Relaxed structures: InCuO

In InCuO, every In atom was replaced by Au or Tl. Each began in the structure of InCuO, and the atoms and the lattice relaxed within its symmetry.

InCuO (Cmme), unstable to distortion according to a learned potential, relaxed in PBE (GPAW):
{"group": "Cmme", "cell": {"a": 6.013, "b": 8.351, "c": 4.46}, "sites": [["Cu", "4f", 0.25, 0.25, 0.5], ["In", "4c", 0, 0, 0], ["O", "4g", 0, 0.25, 0.7406]]}

AuCuO (Cmme), relaxed in PBE (GPAW) (doubtful):
{"group": "Cmme", "cell": {"a": 6.239, "b": 6.984, "c": 4.391}, "sites": [["Au", "4c", 0, 0, 0], ["Cu", "4f", 0.25, 0.25, 0.5], ["O", "4g", 0, 0.25, 0.7348]]}

TlCuO (Cmme), unstable to distortion according to a learned potential, relaxed in PBE (GPAW) (doubtful):
{"group": "Cmme", "cell": {"a": 6.561, "b": 8.774, "c": 4.366}, "sites": [["Cu", "4f", 0.25, 0.25, 0.5], ["O", "4g", 0, 0.25, 0.682], ["Tl", "4c", 0, 0, 0]]}

AuCuO (Cmme), held on the lattice of InCuO, relaxed in PBE (GPAW):
{"group": "Cmme", "cell": {"a": 6.012, "b": 8.349, "c": 4.46}, "sites": [["Au", "4c", 0, 0, 0], ["Cu", "4f", 0.25, 0.25, 0.5], ["O", "4g", 0, 0.25, 0.7599]]}
